Crystal record: Zr2WMoAl12 (Pmmm)

Zr2WMoAl12 was modelled from Ta2WMoAl12 (Pmmm; itself made from NbMoAl6 by substitution) by replacing Ta by Zr.

How was it computed?
Structure relaxed by PBEsol in the program GPAW. Also run on that structure: LAK (VASP). Relaxed separately: the machine-learned potential MACE-MPA-0.

Computing times, on virtual CPUs of a shared server
Method | k-points | One run
PBEsol (GPAW) | 8×4×4 | 2.3 min on 8 CPUs
LAK (VASP) | 8×4×4 | not given
MACE-MPA-0 | n/a | under 1 s on 1 CPU
One run is the wall time to compute the 16-atom cell from scratch, at fixed geometry with those k-points, plus any analysis of its bands, orbitals and charges, which differs between methods.

The density of states is a broadened average over interpolated bands, and can be 20% or more from the value at the Fermi level itself.

Where are the atoms?
Orthorhombic, Pmmm (No. 47), with a = 3.853 Å, b = 7.702 Å, c = 8.599 Å
Al 2o (1/2, 0.250, 0), 1c (0, 0, 1/2), 2s (1/2, 0, 0.242), 4u (0, 0.250, 0.243), 1g (0, 1/2, 1/2), 2t (1/2, 1/2, 0.243)
Mo 1e (0, 1/2, 0)
Zr 2p (1/2, 0.250, 1/2)
W 1a (0, 0, 0)

What does the calculation predict?
Formation energy (eV/atom): PBEsol gives −0.345, MACE-MPA-0 gives −0.349
Volume per atom (Å³): PBEsol gives 15.95, MACE-MPA-0 gives 15.84
Bulk modulus (GPa): MACE-MPA-0 gives 136
Density of states within 0.4 eV of E_F (states/eV per atom): PBEsol gives 0.35, LAK gives 0.25

It has no band gap in PBEsol, and the states at the Fermi level are mainly Mo d, Zr d and W d. The force field EAM disagrees on the bulk modulus, giving 81 GPa.

What is known of its stability?
At 0 K, MACE-MPA-0 finds it unstable, with imaginary vibration in a supercell of 32 atoms (down to 75i cm⁻¹).